Monoclinic SnGeSe2S2 from first principles

This crystal was modelled from SnGeSe4 (P2/m; itself made from SnSe2 by substitution) by replacing 50% of the Se by S in an ordered pattern.

Method
We optimised the atoms and lattice with plane-wave PBE+D3(BJ) in GPAW, keeping the symmetry. We then ran the hybrid HSE06 (VASP) and r2SCAN+D3(BJ) (VASP) on the result. For comparison we relaxed it with optB88-vdW (VASP).

Computing times, on virtual CPUs of a shared server
Method | k-points | One run
PBE+D3(BJ) (GPAW) | 6×10×6 | 3.4 min on 2 CPUs
optB88-vdW (VASP) | 6×10×6 | not given
r2SCAN+D3(BJ) (VASP) | 6×10×6 | not given
HSE06 (VASP) | 4×6×3 | not given
One run is the wall time to compute the 6-atom cell from scratch, at fixed geometry with those k-points, plus any analysis of its bands, orbitals and charges, which differs between methods.

The HSE06 k-mesh misses a band edge, which was reached by a step of 0.44 eV along the PBE+D3(BJ) bands. The formation energy's elemental references include the S8 molecule. In r2SCAN+D3(BJ), the conduction edge lies off the points of symmetry and was only roughly located, which at times puts the electron mass 10% or more off.

Structure
{"space_group": "P2/m (No. 10)", "abc_angstrom": [5.926, 3.633, 6.293], "angles": [90, 91.86, 90], "sites": [["Ge", "1f", 0, 0.5, 0.5], ["Se", "2m", 0.2617, 0, 0.6601], ["S", "2n", 0.2416, 0.5, 0.1879], ["Sn", "1a", 0, 0, 0]]}

Sn has 4 S at 2.58 and 2 Se at 2.68 Å; Ge has 2 S at 2.47 and 4 Se at 2.57 Å.

Properties
Property | Method and value
Band gap (eV) | PBE+D3(BJ) gives 0.26, HSE06 gives 0.86, r2SCAN+D3(BJ) gives 0.49, optB88-vdW gives 0.18
Formation energy (eV/atom) | PBE+D3(BJ) gives −0.348, optB88-vdW gives −0.328
Volume per atom (Å³) | PBE+D3(BJ) gives 22.57, optB88-vdW gives 23.69
Harmonic-mean electron mass (m_e) | r2SCAN+D3(BJ) gives 0.438